Relaxed structures: AuGa

Films of AuGa with (001) faces were cut to different thicknesses. Each has the bulk's composition, and bare surfaces. The in-plane lattice was held at the bulk's, and all atoms relaxed.

The (001) surface of AuGa (Pnma), 6.3 Å film, relaxed in r2SCAN (VASP):
8
Lattice="6.068 0 0 0 3.682 0 0 0 18.3194" pbc="T T F"
Ga 4.547 0.92 6.638
Au 0.064 2.761 7.497
Au 2.967 2.761 7.503
Ga 1.513 0.92 8.628
Ga 4.555 2.761 9.692
Au 3.101 0.92 10.816
Au 6.004 0.92 10.822
Ga 1.521 2.761 11.681

The (001) surface of AuGa (Pnma), 6.3 Å film, relaxed in PBEsol (VASP):
8
Lattice="6.0316 0 0 0 3.6557 0 0 0 18.3194" pbc="T T F"
Ga 4.52 0.914 6.657
Au 0.082 2.742 7.488
Au 2.932 2.742 7.497
Ga 1.502 0.914 8.67
Ga 4.529 2.742 9.65
Au 3.1 0.914 10.822
Au 5.95 0.914 10.831
Ga 1.512 2.742 11.663

The (001) surface of AuGa (Pnma), 9.4 Å film, relaxed in r2SCAN (VASP):
12
Lattice="6.068 0 0 0 3.682 0 0 0 21.4691" pbc="T T F"
Ga 4.47 0.92 6.457
Au 2.881 2.761 7.351
Au 6.057 2.761 7.352
Ga 1.435 0.92 8.533
Ga 4.466 2.761 9.533
Au 2.951 0.92 10.737
Au 5.985 0.92 10.732
Ga 1.432 2.761 11.936
Ga 4.469 0.92 12.936
Au 3.023 2.761 14.117
Au 5.915 2.761 14.118
Ga 1.436 0.92 15.012

The (001) surface of AuGa (Pnma), 9.4 Å film, relaxed in PBEsol (VASP):
12
Lattice="6.0316 0 0 0 3.6557 0 0 0 21.4691" pbc="T T F"
Ga 4.444 0.914 6.486
Au 2.855 2.742 7.36
Au 6.027 2.742 7.373
Ga 1.432 0.914 8.559
Ga 4.436 2.742 9.528
Au 2.933 0.914 10.74
Au 5.948 0.914 10.729
Ga 1.42 2.742 11.941
Ga 4.448 0.914 12.91
Au 3.011 2.742 14.096
Au 5.871 2.742 14.11
Ga 1.429 0.914 14.983

The (001) surface of AuGa (Pnma), 12.6 Å film, relaxed in r2SCAN (VASP):
16
Lattice="6.068 0 0 0 3.682 0 0 0 24.6189" pbc="T T F"
Ga 4.397 0.92 6.529
Au 0.045 2.761 7.181
Au 2.96 2.761 7.663
Ga 1.259 0.92 8.504
Ga 4.811 2.761 9.557
Au 3.061 0.92 10.425
Au 0.053 0.92 10.913
Ga 1.808 2.761 11.828
Ga 4.26 0.92 12.791
Au 6.015 2.761 13.706
Au 3.007 2.761 14.194
Ga 1.258 0.92 15.062
Ga 4.809 2.761 16.115
Au 3.108 0.92 16.956
Au 6.023 0.92 17.438
Ga 1.671 2.761 18.089

The (001) surface of AuGa (Pnma), 12.6 Å film, relaxed in PBEsol (VASP):
16
Lattice="6.0316 0 0 0 3.6557 0 0 0 24.6189" pbc="T T F"
Ga 4.303 0.914 6.656
Au 0.019 2.742 7.208
Au 2.914 2.742 7.848
Ga 1.156 0.914 8.589
Ga 4.865 2.742 9.63
Au 3.06 0.914 10.371
Au 0.063 0.914 11.051
Ga 1.893 2.742 11.825
Ga 4.138 0.914 12.794
Au 5.969 2.742 13.568
Au 2.972 2.742 14.248
Ga 1.166 0.914 14.989
Ga 4.876 2.742 16.03
Au 3.117 0.914 16.771
Au 6.012 0.914 17.411
Ga 1.729 2.742 17.963
